Crystal record: Na3Ba2CaP2Sb (Amm2)

Na3Ba2CaP2Sb was built from Na3Sr3P2Sb (P-62m) by replacing Sr by Ba, then replacing 33.3% of the Ba by Ca in an ordered pattern.

r2SCAN: meta-GGA DFT (our DFT code), gave the structure
HSE06: hybrid DFT (VASP), at the r2SCAN geometry
PBEsol: plane-wave DFT (our DFT code), relaxed for itself

Computing times, on virtual CPUs of a shared AMD EPYC server
Method | k-points | One run
r2SCAN (our DFT code) | 4×4×6 | 71 s on 1 CPU
PBEsol (our DFT code) | 4×4×6 | 43 s on 1 CPU
r2SCAN+D4 (our DFT code) | 4×4×6 | 35 s on 1 CPU
TASK (GPAW) | 4×4×6 | not given
HSE06 (VASP) | 2×2×3 | not given
One run is the wall time to compute the 9-atom cell from scratch, at fixed geometry with those k-points, plus any analysis of its bands, orbitals and charges, which differs between methods.

Spin-orbit coupling is left out of the properties listed below, though the crystal holds Sb. The formation energy's elemental references include orthorhombic P.

data_Na3Ba2CaP2Sb
_symmetry_space_group_name_H-M 'Amm2'
_symmetry_Int_Tables_number 38
_cell_length_a 4.692
_cell_length_b 13.607
_cell_length_c 8.031
_cell_angle_alpha 90
_cell_angle_beta 90
_cell_angle_gamma 90
loop_
_atom_site_label
_atom_site_fract_x
_atom_site_fract_y
_atom_site_fract_z
Na1 0 0 0.2552
Na2 0 0.3763 0.367
P1 0 0.3428 0.0044
Ca1 0.5 0 0.5762
Ba1 0.5 0.2164 0.2199
Sb1 0.5 0 0.9859

Property | Method and value
Band gap (eV) | r2SCAN gives 1.34, HSE06 gives 1.60, PBEsol gives 0.92
Formation energy (eV/atom) | r2SCAN gives −0.969, PBEsol gives −0.797
Volume per atom (Å³) | r2SCAN gives 28.49, PBEsol gives 27.59
Mean static permittivity | r2SCAN gives 21.9
Bulk modulus (GPa) | PBEsol gives 36

In r2SCAN the gap is direct; the valence edge is mainly Sb p. TASK in the program GPAW disagrees on the band gap, giving 2.01 eV.

At 0 K, r2SCAN finds no imaginary vibration at the zone centre. Its r2SCAN energy of mixing from Na3Ba3P2Sb and Na3Ca3P2Sb in the P-62m structure is +9 meV/atom.